Crystal record: Mg2Cd2SeTe3 (R3m)

The starting structure is that of CdTe (F-43m), with 1/2 of the Cd replaced by Mg and 1/4 of the Te replaced by Se in one ordered arrangement.

Structure relaxed by PBE in the program VASP. Also run on that structure: LDA (Quantum ESPRESSO). Relaxed separately: the machine-learned potential PET-MAD-S 1.6 and SCAN (VASP).

Computing times, on virtual CPUs of a shared server
Method | k-points | One run
PBE (VASP) | 7×7×7 | not given
LDA (Quantum ESPRESSO) | 7×7×7 | 3.9 min on 6 CPUs
SCAN (VASP) | 7×7×7 | not given
PET-MAD-S 1.6 | n/a | under 1 s on 1 CPU
One run is the wall time to compute the 8-atom cell from scratch, at fixed geometry with those k-points, plus any analysis of its bands, orbitals and charges, which differs between methods.

Spin-orbit coupling is left out of the properties listed below, though the crystal holds Te.

Property | Method and value
Band gap (eV) | PBE gives 0.72, SCAN gives 1.07, LDA gives 0.48
Formation energy (eV/atom) | PBE gives −0.711, PET-MAD-S 1.6 gives −0.884
Volume per atom (Å³) | PBE gives 33.58, PET-MAD-S 1.6 gives 32.71, SCAN gives 32.44
Bulk modulus (GPa) | PBE gives 37, PET-MAD-S 1.6 gives 38
Harmonic-mean electron mass (m_e) | PBE gives 0.111
Harmonic-mean hole mass (m_e) | PBE gives 0.29
Shear modulus (GPa) | PBE gives 13, PET-MAD-S 1.6 gives 13

In PBE the gap is direct; the valence edge is mainly Te p. Local-orbital rev-vdW-DF2 in the program CP2K has no result, as it failed a test of convergence.

At 0 K, PBE finds no imaginary vibration at the zone centre.

The crystal is trigonal (R3m). Its primitive cell in extended XYZ format, in Å:
8
Lattice="-4.57 0 0 2.285 -3.9577 0 2.285 1.3192 14.8521" pbc="T T T"
Mg 0 0 0.071
Mg -2.285 -1.319 7.261
Se -2.285 -1.319 4.67
Cd 0 0 11.061
Cd 0 -2.639 3.874
Te 0 -2.638 12.111
Te 0 0 8.209
Te 0 -2.639 1.012